LiAgB2Se4 (I-4)

This crystal was built from CuBS2 (I-42d) by replacing Cu by Li, then replacing 50% of the Li by Ag in an ordered pattern, then replacing S by Se.

How was it computed?
Structure relaxed by HSE06 in our DFT code. Relaxed separately: r2SCAN (our DFT code), the machine-learned potential MACE-MPA-0 and revTPSS (VASP).

Computing times, on virtual CPUs of a shared AMD EPYC server
Method | k-points | One run
HSE06 (our DFT code) | 4×4×4 | 80 s on 2 CPUs
r2SCAN (our DFT code) | 6×6×6 | 74 s on 1 CPU
revTPSS (VASP) | 6×6×6 | not given
DD-r2SCANH (our DFT code) | 3×3×3 | 66 s on 1 CPU
MACE-MPA-0 | n/a | under 1 s on 1 CPU
One run is the wall time to compute the 8-atom cell from scratch, at fixed geometry with those k-points, plus any analysis of its bands, orbitals and charges, which differs between methods. One run of DD-r2SCANH (our DFT code) leaves out the run for its permittivity. Semilocal runs correct the energies, forces and stresses of HSE06 (our DFT code) for a coarse k-mesh, and a single run's time leaves them out.

Where are the atoms?
The crystal is tetragonal (I-4). Its primitive cell in extended XYZ format, in Å:
8
Lattice="-2.8556 2.8556 4.5092 2.8556 -2.8556 4.5092 2.8556 2.8556 -4.5092" pbc="T T T"
B 2.856 0 2.255
B 0 0 4.509
Se 1.461 1 3.423
Se 3.855 1.395 1.086
Se 1.395 1.856 -1.086
Se -1 1.461 5.596
Ag 0 2.856 2.255
Li 0 0 0

Li has 4 Se at 2.56 Å; Ag has 4 Se at 2.63 Å; B has 4 Se at 2.08 Å.

What does the calculation predict?
Band gap (eV): HSE06 gives 2.80, r2SCAN gives 2.28, revTPSS gives 1.92
Formation energy (eV/atom): HSE06 gives −0.401, r2SCAN gives −0.397, MACE-MPA-0 gives −0.310
Volume per atom (Å³): HSE06 gives 18.39, r2SCAN gives 18.49, MACE-MPA-0 gives 18.84, revTPSS gives 18.27
Bulk modulus (GPa): MACE-MPA-0 gives 64
Harmonic-mean electron mass (m_e): r2SCAN gives 0.487
Harmonic-mean hole mass (m_e): r2SCAN gives 0.91
Shear modulus (GPa): MACE-MPA-0 gives 22
Debye temperature from elasticity (K): MACE-MPA-0 gives 263
Highest TO phonon at Γ (cm⁻¹): HSE06 gives 615, r2SCAN gives 592, MACE-MPA-0 gives 535

In HSE06 the gap is indirect. The cohesive energies that follow leave out zero-point motion and spin-orbit coupling. Auxiliary-field quantum Monte Carlo (AFQMC, in our DFT code with VASP) gives a cohesive energy of 3.80 ± 0.07 eV/atom at the HSE06 geometry, while PBEsol gives 4.08, r2SCAN gives 3.76, Hartree-Fock gives 2.22 and the RPA on Hartree-Fock's orbitals gives 3.44.

What is known of its stability?
At 0 K, HSE06 finds no imaginary vibration at the zone centre.